Relaxed structures: MgPdGa

In MgPdGa, every Pd atom was replaced by Cu or Zn. Each began in the structure of MgPdGa, and the atoms and the lattice relaxed within its symmetry.

MgPdGa (I4mm), relaxed in LDA (VASP):
{"group": "I4mm", "cell": {"a": 3.229, "c": 8.742}, "sites": [["Ga", "2a", 0, 0, 0.3155], ["Mg", "2a", 0, 0, 0.999], ["Pd", "2a", 0, 0, 0.6715]]}

MgPdGa (I4mm), relaxed in SCAN+rVV10 (VASP):
{"group": "I4mm", "cell": {"a": 3.255, "c": 8.752}, "sites": [["Ga", "2a", 0, 0, 0.3154], ["Mg", "2a", 0, 0, 0.9992], ["Pd", "2a", 0, 0, 0.6713]]}

MgCuGa (I4mm), unstable to distortion according to a learned potential, relaxed in PBEsol (our DFT code):
{"group": "I4mm", "cell": {"a": 3.136, "c": 9.477}, "sites": [["Cu", "2a", 0, 0, 0.678], ["Ga", "2a", 0, 0, 0.3064], ["Mg", "2a", 0, 0, 0.0016]]}

MgCuGa (I4mm), unstable to distortion according to a learned potential, relaxed in LDA (VASP):
{"group": "I4mm", "cell": {"a": 3.1, "c": 9.329}, "sites": [["Cu", "2a", 0, 0, 0.6779], ["Ga", "2a", 0, 0, 0.3066], ["Mg", "2a", 0, 0, 0.0015]]}

MgCuGa (I4mm), unstable to distortion according to a learned potential, relaxed in SCAN+rVV10 (VASP):
{"group": "I4mm", "cell": {"a": 3.121, "c": 9.365}, "sites": [["Cu", "2a", 0, 0, 0.6774], ["Ga", "2a", 0, 0, 0.3069], ["Mg", "2a", 0, 0, 0.0017]]}

MgZnGa (I4mm), unstable to distortion according to a learned potential, relaxed in PBEsol (our DFT code):
{"group": "I4mm", "cell": {"a": 3.39, "c": 9.192}, "sites": [["Ga", "2a", 0, 0, 0.315], ["Mg", "2a", 0, 0, 0.9973], ["Zn", "2a", 0, 0, 0.6737]]}

MgZnGa (I4mm), unstable to distortion according to a learned potential, relaxed in LDA (VASP):
{"group": "I4mm", "cell": {"a": 3.353, "c": 9.012}, "sites": [["Ga", "2a", 0, 0, 0.3149], ["Mg", "2a", 0, 0, 0.9973], ["Zn", "2a", 0, 0, 0.6738]]}

MgZnGa (I4mm), unstable to distortion according to a learned potential, relaxed in SCAN+rVV10 (VASP):
{"group": "I4mm", "cell": {"a": 3.357, "c": 9.133}, "sites": [["Ga", "2a", 0, 0, 0.3154], ["Mg", "2a", 0, 0, 0.9975], ["Zn", "2a", 0, 0, 0.6732]]}

MgCuGa (I4mm), held on the lattice of MgPdGa, relaxed in r2SCAN (our DFT code):
{"group": "I4mm", "cell": {"a": 3.267, "c": 8.935}, "sites": [["Cu", "2a", 0, 0, 0.6785], ["Ga", "2a", 0, 0, 0.309], ["Mg", "2a", 0, 0, 0.9985]]}

MgCuGa (I4mm), held on the lattice of MgPdGa, relaxed in PBEsol (our DFT code):
{"group": "I4mm", "cell": {"a": 3.257, "c": 8.895}, "sites": [["Cu", "2a", 0, 0, 0.6784], ["Ga", "2a", 0, 0, 0.3088], ["Mg", "2a", 0, 0, 0.9988]]}

MgCuGa (I4mm), held on the lattice of MgPdGa, relaxed in LDA (VASP):
{"group": "I4mm", "cell": {"a": 3.229, "c": 8.745}, "sites": [["Cu", "2a", 0, 0, 0.6782], ["Ga", "2a", 0, 0, 0.3092], ["Mg", "2a", 0, 0, 0.9986]]}

MgCuGa (I4mm), held on the lattice of MgPdGa, relaxed in SCAN+rVV10 (VASP):
{"group": "I4mm", "cell": {"a": 3.255, "c": 8.75}, "sites": [["Cu", "2a", 0, 0, 0.6776], ["Ga", "2a", 0, 0, 0.3101], ["Mg", "2a", 0, 0, 0.9983]]}
